Relaxed structures: PtCu2

In PtCu2, every Cu atom was replaced by Al, Ru or Ag. Each began in the structure of PtCu2, and the atoms and the lattice relaxed within its symmetry.

PtCu2 (P-3m1), relaxed in optB88-vdW (SIESTA):
{"group": "P-3m1", "cell": {"a": 2.698, "c": 6.39}, "sites": [["Cu", "2d", "1/3", "2/3", 0.6549], ["Pt", "1a", 0, 0, 0]]}

PtAl2 (P-3m1), relaxed in r2SCAN (our DFT code):
{"group": "P-3m1", "cell": {"a": 2.924, "c": 6.204}, "sites": [["Al", "2d", "1/3", "2/3", 0.6803], ["Pt", "1a", 0, 0, 0]]}

PtRu2 (P-3m1), relaxed in r2SCAN (our DFT code):
{"group": "P-3m1", "cell": {"a": 2.708, "c": 6.686}, "sites": [["Pt", "1a", 0, 0, 0], ["Ru", "2d", "1/3", "2/3", 0.6524]]}

PtAg2 (P-3m1), relaxed in PBEsol (our DFT code):
{"group": "P-3m1", "cell": {"a": 2.794, "c": 7.04}, "sites": [["Ag", "2d", "1/3", "2/3", 0.6674], ["Pt", "1a", 0, 0, 0]]}

PtAg2 (P-3m1), relaxed in optB88-vdW (SIESTA):
{"group": "P-3m1", "cell": {"a": 2.852, "c": 7.182}, "sites": [["Ag", "2d", "1/3", "2/3", 0.668], ["Pt", "1a", 0, 0, 0]]}

PtAg2 (P-3m1), held on the lattice of PtCu2, relaxed in PBEsol (our DFT code):
{"group": "P-3m1", "cell": {"a": 2.66, "c": 6.278}, "sites": [["Ag", "2d", "1/3", "2/3", 0.6644], ["Pt", "1a", 0, 0, 0]]}

PtAg2 (P-3m1), held on the lattice of PtCu2, relaxed in r2SCAN (our DFT code):
{"group": "P-3m1", "cell": {"a": 2.675, "c": 6.3}, "sites": [["Ag", "2d", "1/3", "2/3", 0.6643], ["Pt", "1a", 0, 0, 0]]}
